Relaxed structures: MgPbBi2

Biaxial strain was applied to MgPbBi2 in the (001) plane. Positive strain is tensile. The atoms and the rest of the lattice relaxed, so that the only stress is the imposed one.

MgPbBi2 (P4/mmm), -2.4% biaxial strain in the (001) plane, relaxed in PBEsol (GPAW):
{"group": "P4/mmm", "cell": {"a": 3.927, "c": 7.166}, "sites": [["Bi", "2h", 0.5, 0.5, 0.2728], ["Mg", "1b", 0, 0, 0.5], ["Pb", "1a", 0, 0, 0]]}

MgPbBi2 (P4/mmm), -1.2% biaxial strain in the (001) plane, relaxed in PBEsol (GPAW):
{"group": "P4/mmm", "cell": {"a": 3.975, "c": 7.052}, "sites": [["Bi", "2h", 0.5, 0.5, 0.2717], ["Mg", "1b", 0, 0, 0.5], ["Pb", "1a", 0, 0, 0]]}

MgPbBi2 (P4/mmm), +1.2% biaxial strain in the (001) plane, relaxed in PBEsol (GPAW):
{"group": "P4/mmm", "cell": {"a": 4.072, "c": 6.894}, "sites": [["Bi", "2h", 0.5, 0.5, 0.2695], ["Mg", "1b", 0, 0, 0.5], ["Pb", "1a", 0, 0, 0]]}

MgPbBi2 (P4/mmm), +2.4% biaxial strain in the (001) plane, relaxed in PBEsol (GPAW):
{"group": "P4/mmm", "cell": {"a": 4.12, "c": 6.777}, "sites": [["Bi", "2h", 0.5, 0.5, 0.268], ["Mg", "1b", 0, 0, 0.5], ["Pb", "1a", 0, 0, 0]]}

MgPbBi2 (P4/mmm), +2.4% biaxial strain in the (001) plane, other dimensions held, relaxed in PBEsol (GPAW):
{"group": "P4/mmm", "cell": {"a": 4.12, "c": 6.969}, "sites": [["Bi", "2h", 0.5, 0.5, 0.2705], ["Mg", "1b", 0, 0, 0.5], ["Pb", "1a", 0, 0, 0]]}
